Relaxed structures: Sc6IrCo5

A uniaxial stress strained Sc6IrCo5 along [001]. Positive strain is tensile. The atoms and the rest of the lattice relaxed, so that the only stress is the imposed one.

Sc6IrCo5 (Cmmm), +1.5% uniaxial strain along [001], spin-polarized, relaxed in PBEsol:
{"group": "Cmmm", "cell": {"a": 4.361, "b": 13.069, "c": 6.279}, "sites": [["Co", "2b", 0, 0.5, 0], ["Co", "4i", 0, 0.1663, 0], ["Co", "4j", 0, 0.1667, 0.5], ["Ir", "2c", 0, 0.5, 0.5], ["Sc", "4k", 0, 0, 0.245], ["Sc", "8n", 0, 0.3312, 0.2479]]}

Sc6IrCo5 (Cmmm), +1.5% uniaxial strain along [001], spin-polarized, relaxed in r2SCAN (doubtful):
{"group": "Cmmm", "cell": {"a": 4.448, "b": 13.34, "c": 6.401}, "sites": [["Co", "2b", 0, 0.5, 0], ["Co", "4i", 0, 0.1661, 0], ["Co", "4j", 0, 0.1669, 0.5], ["Ir", "2c", 0, 0.5, 0.5], ["Sc", "4k", 0, 0, 0.2466], ["Sc", "8n", 0, 0.3318, 0.2487]]}

Sc6IrCo5 (Cmmm), +3% uniaxial strain along [001], spin-polarized, relaxed in PBEsol:
{"group": "Cmmm", "cell": {"a": 4.34, "b": 13.004, "c": 6.371}, "sites": [["Co", "2b", 0, 0.5, 0], ["Co", "4i", 0, 0.1663, 0], ["Co", "4j", 0, 0.1668, 0.5], ["Ir", "2c", 0, 0.5, 0.5], ["Sc", "4k", 0, 0, 0.245], ["Sc", "8n", 0, 0.3313, 0.248]]}

Sc6IrCo5 (Cmmm), +3% uniaxial strain along [001], spin-polarized, relaxed in r2SCAN (doubtful):
{"group": "Cmmm", "cell": {"a": 4.431, "b": 13.297, "c": 6.495}, "sites": [["Co", "2b", 0, 0.5, 0], ["Co", "4i", 0, 0.1661, 0], ["Co", "4j", 0, 0.167, 0.5], ["Ir", "2c", 0, 0.5, 0.5], ["Sc", "4k", 0, 0, 0.2467], ["Sc", "8n", 0, 0.3318, 0.2487]]}

Sc6IrCo5 (Cmmm), +4.5% uniaxial strain along [001], spin-polarized, relaxed in PBEsol:
{"group": "Cmmm", "cell": {"a": 4.315, "b": 12.935, "c": 6.464}, "sites": [["Co", "2b", 0, 0.5, 0], ["Co", "4i", 0, 0.1663, 0], ["Co", "4j", 0, 0.1669, 0.5], ["Ir", "2c", 0, 0.5, 0.5], ["Sc", "4k", 0, 0, 0.2449], ["Sc", "8n", 0, 0.3313, 0.2481]]}

Sc6IrCo5 (Cmmm), +4.5% uniaxial strain along [001], spin-polarized, relaxed in r2SCAN (doubtful):
{"group": "Cmmm", "cell": {"a": 4.415, "b": 13.251, "c": 6.59}, "sites": [["Co", "2b", 0, 0.5, 0], ["Co", "4i", 0, 0.1661, 0], ["Co", "4j", 0, 0.1671, 0.5], ["Ir", "2c", 0, 0.5, 0.5], ["Sc", "4k", 0, 0, 0.2469], ["Sc", "8n", 0, 0.3319, 0.2488]]}

Sc6IrCo5 (Cmmm), +4.5% uniaxial strain along [001], other dimensions held, spin-polarized, relaxed in PBEsol:
{"group": "Cmmm", "cell": {"a": 4.383, "b": 13.138, "c": 6.464}, "sites": [["Co", "2b", 0, 0.5, 0], ["Co", "4i", 0, 0.1663, 0], ["Co", "4j", 0, 0.1669, 0.5], ["Ir", "2c", 0, 0.5, 0.5], ["Sc", "4k", 0, 0, 0.2456], ["Sc", "8n", 0, 0.3316, 0.2482]]}

Sc6IrCo5 (Cmmm), +4.5% uniaxial strain along [001], other dimensions held, spin-polarized, relaxed in r2SCAN (doubtful):
{"group": "Cmmm", "cell": {"a": 4.465, "b": 13.385, "c": 6.59}, "sites": [["Co", "2b", 0, 0.5, 0], ["Co", "4i", 0, 0.1661, 0], ["Co", "4j", 0, 0.167, 0.5], ["Ir", "2c", 0, 0.5, 0.5], ["Sc", "4k", 0, 0, 0.2474], ["Sc", "8n", 0, 0.3321, 0.2491]]}
